Relaxed structures from a DFT study of H on O's site in SrTiO3 (Pm-3m)

They can include metastable forms and reference structures, such as a clean host or a free molecule. Learned potentials proposed many of the starting structures, and made any amorphous part.

A periodic cell (HO35Sr12Ti12, charge +1), relaxed in r2SCAN:
60
Lattice="3.9067 7.8133 3.9067 3.9067 3.9067 -7.8133 -3.9067 7.8133 -3.9067" pbc="T T T"
O 1.858 11.742 -9.767
O 2.017 5.86 -7.794
O -1.934 9.771 -7.815
O 1.96 9.766 -7.813
Sr 0.002 11.705 -7.791
Sr 3.925 11.708 -7.794
O 1.876 13.678 -7.831
Sr 3.92 15.633 -7.785
O 2.053 3.928 -5.862
Ti 1.862 5.863 -5.863
H 3.907 5.86 -5.866
O 2.047 7.791 -5.856
O 5.761 7.794 -5.864
Ti -1.966 9.763 -5.859
Ti 1.954 9.769 -5.858
Ti 5.834 9.76 -5.859
O 1.938 11.719 -5.865
Ti 1.947 13.682 -5.852
O 3.907 13.674 -5.867
O 1.947 15.627 -5.857
O 3.914 17.531 -5.861
O 0.013 5.867 -5.835
O -0.002 9.729 -5.831
O 3.901 9.815 -5.846
O 0.002 13.676 -5.808
Sr -0.006 3.898 -3.88
O 2.043 5.859 -3.924
Sr 0.001 7.816 -3.906
Sr 3.913 7.828 -3.888
O -2.029 9.764 -3.89
O 1.953 9.771 -3.901
O 5.867 9.764 -3.907
Sr 0.007 11.728 -3.93
Sr 3.894 11.714 -3.933
O 1.977 13.665 -3.901
Sr 3.889 15.641 -3.925
O -1.936 3.908 -1.953
O 1.954 3.907 -1.951
Ti -1.954 5.858 -1.954
O 0.004 5.899 -1.994
Ti 1.967 5.866 -1.953
O 1.969 7.826 -1.955
O -0.01 9.759 -1.963
Ti 2.009 9.775 -1.953
O 3.923 9.797 -1.951
Ti 5.886 9.776 -1.951
O -0.015 13.645 -1.968
Ti 1.899 13.666 -1.953
O 1.941 15.616 -1.956
Ti -1.859 9.766 -1.947
O 1.954 11.721 -1.95
Sr -0.005 3.922 -0.022
O 1.923 5.861 0.001
Sr 3.908 7.814 0
O 1.947 9.771 -0.004
O 1.943 13.675 -0.005
Ti 1.961 9.76 1.949
O 3.906 9.763 1.915
O 1.959 7.814 1.954
Sr 3.899 7.8 3.889

A periodic cell (HO35Sr12Ti12, charge +1), relaxed in r2SCAN:
60
Lattice="3.9067 7.8133 3.9067 3.9067 3.9067 -7.8133 -3.9067 7.8133 -3.9067" pbc="T T T"
O 1.951 15.6 -9.75
O 1.821 11.736 -9.693
O 2.158 5.884 -7.766
O 1.854 9.725 -7.778
O -1.799 9.793 -7.777
Sr 0.017 11.688 -7.778
O 2.031 13.701 -7.795
O 3.927 17.47 -5.955
Ti 1.877 5.838 -5.888
O -1.876 7.797 -5.852
O 3.925 9.733 -5.948
Ti 5.841 9.744 -5.867
Ti -1.961 9.751 -5.868
Ti 1.954 9.753 -5.863
O 2.026 11.711 -5.855
O 0.021 13.603 -5.921
Ti 1.961 13.664 -5.867
O 2.123 3.92 -5.848
O 1.999 7.782 -5.788
O 5.823 11.717 -5.792
O 1.899 15.623 -5.792
H 3.93 5.897 -5.743
O 0.022 9.786 -5.684
O 3.926 13.731 -5.708
Sr 0.011 3.905 -3.879
O 1.929 5.826 -3.894
O -1.816 5.888 -3.877
Sr 0.029 7.788 -3.919
Sr 3.925 7.821 -3.884
O -2.128 9.736 -3.854
O 5.756 9.738 -3.868
O 2.1 9.791 -3.867
Sr 0.011 11.721 -3.919
Sr 3.904 11.702 -3.935
O 1.858 13.631 -3.868
Sr 3.901 15.631 -3.914
O 0.006 9.681 -2.066
Ti -1.939 5.841 -1.965
Ti 1.974 5.857 -1.96
Ti -1.843 9.738 -1.973
Ti 2.027 9.767 -1.959
Ti 5.901 9.758 -1.958
O 3.935 13.599 -2.046
Ti 1.907 13.659 -1.962
O -1.856 3.905 -1.949
O 1.912 3.899 -1.887
O 2.055 7.815 -1.948
O 1.9 11.711 -1.883
O 0.021 5.95 -1.838
O 3.935 9.853 -1.794
O 0.006 13.702 -1.81
Sr 0.01 3.925 -0.02
O 2.078 5.88 0.035
Sr 0.019 7.796 0.017
Sr 3.918 7.8 -0.002
O 1.833 9.731 0.029
Sr 0.018 11.704 0.012
Sr 0.01 15.599 -0.011
O 3.927 9.697 1.825
Ti 1.966 9.744 1.939

A periodic cell (HO77Sr26Ti26, charge +1), relaxed in r2SCAN:
130
Lattice="11.72 3.9067 0 0 11.72 -3.9067 3.9067 0 11.72" pbc="T T T"
O 0.003 5.872 -1.958
O 1.978 7.817 -1.952
O 5.846 7.818 -1.95
Ti 1.951 9.765 -1.953
O 3.902 9.819 -1.95
Ti 5.864 9.77 -1.954
O 7.812 9.763 -1.952
Ti 9.766 9.767 -1.955
O 1.864 11.743 -1.952
O 5.879 11.731 -1.953
O 9.748 11.723 -1.951
O 11.724 13.631 -1.952
O 7.827 13.72 -1.953
Ti 9.792 13.67 -1.952
O 1.871 1.954 0.022
O 5.861 1.954 0.007
Sr 3.911 3.917 -0.021
Sr 7.805 3.897 -0.022
O 1.949 5.858 0.004
O 5.861 5.859 0.009
O 9.846 5.86 0.024
Sr 3.9 7.821 -0.004
Sr 7.799 7.829 -0.016
Sr 11.718 7.837 -0.025
O 1.955 9.769 0.001
O 5.86 9.767 0.002
O 9.765 9.761 0.003
Sr 3.921 11.702 0.019
Sr 7.822 11.714 0.008
Sr 11.718 11.72 0.002
O 9.767 13.678 0
Ti 2.041 1.954 1.956
O 3.895 1.956 1.955
Ti 5.912 1.954 1.954
O 1.858 3.885 1.955
O 5.858 3.905 1.955
O 9.861 3.928 1.954
O 3.89 5.812 1.952
Ti 1.924 5.865 1.956
Ti 5.804 5.856 1.955
O 7.822 5.854 1.959
Ti 9.677 5.858 1.955
H 11.72 5.859 1.952
O 1.971 7.81 1.956
O 5.84 7.801 1.954
O 9.856 7.788 1.957
O 7.818 9.713 1.953
Ti 1.953 9.765 1.959
O 3.908 9.769 1.958
Ti 5.858 9.762 1.957
Ti 9.767 9.767 1.958
O 11.714 9.808 1.958
O 1.954 11.719 1.952
O 5.875 11.714 1.954
O 9.742 11.715 1.956
Ti 9.763 13.673 1.958
O 11.717 13.662 1.961
O 1.868 1.954 3.886
O 5.862 1.951 3.901
Sr 3.914 3.915 3.931
Sr 7.807 3.895 3.931
Sr 11.722 3.882 3.936
O 1.958 5.855 3.906
O 5.853 5.858 3.902
O 9.854 5.857 3.888
Sr 3.9 7.818 3.916
Sr 7.8 7.827 3.926
Sr 11.719 7.834 3.936
O 5.866 9.764 3.907
O 9.762 9.76 3.908
Sr 3.907 11.718 3.906
Sr 7.811 11.719 3.91
Sr 11.716 11.722 3.914
O 9.751 13.673 3.912
O 13.672 13.675 3.91
O 3.901 1.944 5.825
O 7.824 5.857 5.819
Ti 5.863 1.95 5.859
O 7.811 1.96 5.854
O 5.857 3.905 5.858
O 9.767 3.907 5.863
O 3.91 5.861 5.863
Ti 5.861 5.861 5.859
Ti 9.776 5.859 5.866
O 11.721 5.859 5.899
Ti 13.665 5.858 5.865
O 5.864 7.812 5.861
O 9.764 7.81 5.86
O 13.682 7.81 5.858
O 3.907 9.768 5.861
Ti 5.861 9.767 5.861
O 7.814 9.765 5.863
Ti 9.767 9.765 5.862
O 11.721 9.764 5.861
Ti 13.676 9.766 5.863
O 5.864 11.722 5.863
O 9.762 11.72 5.861
O 13.674 11.72 5.862
Ti 9.764 13.673 5.862
O 11.717 13.673 5.863
Ti 13.672 13.674 5.861
O 5.861 1.951 7.811
Sr 3.91 3.908 7.811
Sr 7.811 3.907 7.815
Sr 11.719 3.906 7.82
O 5.879 5.86 7.811
O 9.759 5.861 7.819
O 13.678 5.859 7.815
Sr 3.91 7.81 7.812
Sr 7.816 7.814 7.814
Sr 11.721 7.814 7.817
O 5.863 9.771 7.816
O 9.764 9.768 7.816
O 13.674 9.765 7.815
Sr 3.908 11.698 7.788
Sr 7.826 11.704 7.797
Sr 11.726 11.715 7.806
O 13.671 13.678 7.817
O 3.907 1.953 9.738
Ti 5.851 1.953 9.766
O 7.803 1.956 9.805
O 5.86 3.906 9.769
O 9.769 3.907 9.771
O 13.667 3.909 9.773
Ti 5.864 5.863 9.768
O 7.815 5.853 9.78
Ti 9.763 5.861 9.77
O 11.726 5.867 9.799
Ti 13.684 5.861 9.764
O 13.673 7.813 9.771

A periodic cell (HO35Sr12Ti12, charge +1), relaxed in HSE06:
60
Lattice="3.9067 7.8133 3.9067 3.9067 3.9067 -7.8133 -3.9067 7.8133 -3.9067" pbc="T T T"
O 1.881 11.745 -9.767
O 2.001 5.861 -7.792
O -1.937 9.769 -7.814
O 1.96 9.767 -7.813
Sr 0.003 11.71 -7.795
O 1.892 13.677 -7.835
Sr 3.919 15.633 -7.786
O 2.032 3.929 -5.862
Ti 1.838 5.862 -5.863
H 3.909 5.861 -5.867
O 2.025 7.789 -5.856
O 5.782 7.791 -5.863
Ti -1.968 9.762 -5.858
Ti 1.952 9.769 -5.858
Ti 5.832 9.758 -5.859
O 1.939 11.717 -5.862
Ti 1.946 13.681 -5.854
O 3.907 13.674 -5.866
O 1.947 15.627 -5.857
O 3.912 17.542 -5.861
O 0.013 5.863 -5.84
O -0.002 9.736 -5.835
O 3.903 9.804 -5.849
O 0.001 13.674 -5.817
Sr -0.004 3.897 -3.878
O 2.025 5.86 -3.927
Sr 0.002 7.816 -3.905
Sr 3.914 7.82 -3.894
O -2.012 9.763 -3.886
O 1.957 9.77 -3.9
O 5.867 9.764 -3.907
Sr 0.007 11.73 -3.931
Sr 3.895 11.714 -3.934
O 1.973 13.666 -3.902
Sr 3.89 15.642 -3.924
O -1.938 3.91 -1.957
Ti -1.952 5.859 -1.953
O 0.003 5.893 -1.989
Ti 1.968 5.866 -1.954
O 1.971 7.825 -1.954
O -0.012 9.762 -1.959
Ti 2.016 9.774 -1.954
O 3.919 9.795 -1.952
Ti 5.89 9.777 -1.952
O -0.011 13.648 -1.966
Ti 1.891 13.667 -1.953
O 1.939 15.615 -1.955
O 1.954 3.907 -1.95
Ti -1.836 9.766 -1.947
O 1.954 11.72 -1.95
Sr -0.006 3.916 -0.018
O 1.925 5.861 0.001
Sr 0.018 7.8 0.018
Sr 3.908 7.814 0.001
O 1.949 9.769 -0.004
O 1.939 13.676 -0.005
Ti 1.961 9.761 1.949
O 3.906 9.764 1.923
O 1.959 7.813 1.953
Sr 3.897 7.809 3.895

A periodic cell (HO35Sr12Ti12, net moment 1 μB), relaxed in HSE06:
60
Lattice="3.9067 7.8133 3.9067 3.9067 3.9067 -7.8133 -3.9067 7.8133 -3.9067" pbc="T T T"
O 1.881 11.742 -9.754
O 1.997 5.864 -7.792
O -1.945 9.778 -7.817
O 1.978 9.763 -7.812
Sr 0.012 11.703 -7.793
O 1.882 13.682 -7.831
Sr 3.926 15.639 -7.784
O 2.046 3.932 -5.868
Ti 1.855 5.859 -5.861
H 3.91 5.864 -5.879
O 2.033 7.792 -5.858
O 5.788 7.789 -5.86
Ti -1.956 9.759 -5.858
Ti 1.963 9.765 -5.857
Ti 5.852 9.764 -5.861
O 1.952 11.719 -5.866
Ti 1.953 13.677 -5.856
O 3.912 13.677 -5.876
O 1.951 15.628 -5.854
O 0.028 5.865 -5.823
O 0.01 9.74 -5.848
O 3.909 9.803 -5.831
O 0.017 13.668 -5.801
O 3.914 17.537 -5.844
Sr 0 3.894 -3.885
O 2.051 5.859 -3.93
Sr 0.007 7.818 -3.909
Sr 3.924 7.829 -3.89
O -2.005 9.759 -3.88
O 1.95 9.771 -3.908
O 5.886 9.762 -3.906
Sr 0.015 11.731 -3.93
Sr 3.909 11.712 -3.934
O 1.994 13.663 -3.906
Sr 3.903 15.641 -3.927
O -1.931 3.91 -1.956
Ti -1.943 5.866 -1.959
O -0.001 5.894 -2.001
Ti 1.976 5.87 -1.954
O 1.982 7.816 -1.955
Ti 2.011 9.778 -1.951
O 3.935 9.8 -1.968
Ti 5.888 9.772 -1.952
O -0.018 13.65 -1.976
Ti 1.915 13.665 -1.957
O 1.943 15.626 -1.962
O 1.956 3.908 -1.949
Ti -1.842 9.77 -1.947
O -0.016 9.754 -1.946
O 1.954 11.72 -1.947
Sr 0.005 3.924 -0.019
O 1.916 5.862 0.005
Sr 0.023 7.799 0.022
Sr 3.916 7.816 -0.001
O 1.96 9.765 0.003
O 1.926 13.682 0.004
Sr 0 15.616 -0.016
Ti 1.973 9.766 1.947
O 3.901 9.767 1.935
O 1.96 7.813 1.96

A periodic cell (HO35Sr12Ti12, charge +1), relaxed in DD-RSH-CAM:
60
Lattice="3.9067 7.8133 3.9067 3.9067 3.9067 -7.8133 -3.9067 7.8133 -3.9067" pbc="T T T"
O 1.892 11.742 -9.765
O 2 5.859 -7.795
O -1.942 9.768 -7.814
O 1.959 9.766 -7.813
Sr 0.002 11.703 -7.789
Sr 3.926 11.703 -7.793
O 1.897 13.678 -7.831
Sr 3.923 15.636 -7.782
O 2.024 3.927 -5.863
Ti 1.828 5.862 -5.863
H 3.906 5.86 -5.865
O 2.015 7.792 -5.858
O 5.792 7.794 -5.861
Ti -1.962 9.763 -5.858
Ti 1.947 9.768 -5.859
O 3.902 9.791 -5.852
Ti 5.833 9.758 -5.859
O 1.944 11.717 -5.86
Ti 1.951 13.682 -5.853
O 3.907 13.674 -5.865
O 1.951 15.628 -5.858
O 3.912 17.556 -5.856
O 0.005 5.867 -5.843
O -0.001 9.74 -5.84
O 0.002 13.671 -5.835
Sr -0.006 3.899 -3.875
O 2.015 5.861 -3.925
Sr 0 7.815 -3.907
Sr 3.911 7.826 -3.89
O -2.004 9.763 -3.889
O 1.958 9.77 -3.902
O 5.866 9.765 -3.907
Sr 0.005 11.728 -3.938
Sr 3.893 11.712 -3.936
O 1.962 13.667 -3.904
Sr 3.889 15.644 -3.925
O -1.942 3.91 -1.955
O 1.953 3.907 -1.952
Ti -1.946 5.859 -1.954
O 0.003 5.888 -1.984
Ti 1.963 5.865 -1.954
O 1.968 7.823 -1.954
O -0.004 9.759 -1.958
Ti 2.024 9.774 -1.954
O 3.92 9.789 -1.951
Ti 5.887 9.777 -1.952
O 1.953 11.721 -1.951
O -0.012 13.653 -1.967
Ti 1.884 13.668 -1.951
O 1.94 15.618 -1.957
Ti -1.828 9.766 -1.947
Sr -0.002 3.926 -0.022
O 1.934 5.862 0
Sr 3.907 7.814 0
O 1.956 9.77 -0.002
O 1.939 13.674 -0.004
Sr -0.003 15.615 -0.015
Ti 1.956 9.76 1.949
O 3.906 9.768 1.939
O 1.957 7.813 1.955

A periodic cell (HO35Sr12Ti12, net moment 1 μB), relaxed in DD-RSH-CAM:
60
Lattice="3.9067 7.8133 3.9067 3.9067 3.9067 -7.8133 -3.9067 7.8133 -3.9067" pbc="T T T"
O 1.881 11.74 -9.763
O 2.01 5.864 -7.798
O 1.968 9.766 -7.812
Sr 0.011 11.706 -7.786
O 1.896 13.677 -7.835
Sr 3.931 15.642 -7.781
O 2.046 3.92 -5.876
Ti 1.848 5.859 -5.866
H 3.929 5.852 -5.877
O 2.027 7.796 -5.865
O 5.778 7.779 -5.85
O -1.963 7.892 -5.862
Ti -1.949 9.744 -5.857
Ti 1.975 9.762 -5.862
O 1.96 11.724 -5.861
O 3.913 13.686 -5.875
O 1.96 15.628 -5.858
O 0.063 5.855 -5.836
O 0.015 9.774 -5.846
O 3.891 9.802 -5.842
O 5.847 11.731 -5.842
O 0.013 13.671 -5.816
Ti 1.96 13.679 -5.844
O 3.913 17.539 -5.848
O 1.964 1.981 -3.912
Sr 0.01 3.897 -3.868
O -1.98 5.866 -3.884
O 2.045 5.856 -3.933
Sr 0.018 7.821 -3.906
Sr 3.917 7.829 -3.89
O 1.955 9.746 -3.904
O -1.991 9.784 -3.875
O 5.856 9.763 -3.895
Sr 0.015 11.735 -3.938
Sr 3.905 11.703 -3.948
O 1.979 13.669 -3.928
Sr 3.903 15.65 -3.933
O -0.008 1.98 -1.971
O -1.944 3.911 -1.955
Ti -1.948 5.869 -1.967
O 0 5.888 -1.996
Ti 1.974 5.875 -1.953
O 1.976 7.795 -1.956
Ti 2.016 9.799 -1.954
O 3.932 9.768 -1.952
Ti 5.886 9.779 -1.953
O -0.092 13.647 -1.967
Ti 1.929 13.668 -1.953
O 1.956 3.93 -1.95
O -0.01 9.726 -1.945
Ti -1.833 9.77 -1.942
O 1.943 11.634 -1.949
Sr 0.014 3.93 -0.023
O 1.909 5.862 0
Sr 0.031 7.795 0.027
Sr 3.913 7.813 0.002
O 1.967 9.742 0.004
Sr 0.007 15.616 -0.021
Ti 1.973 9.764 1.946
Ti 1.97 5.852 1.955
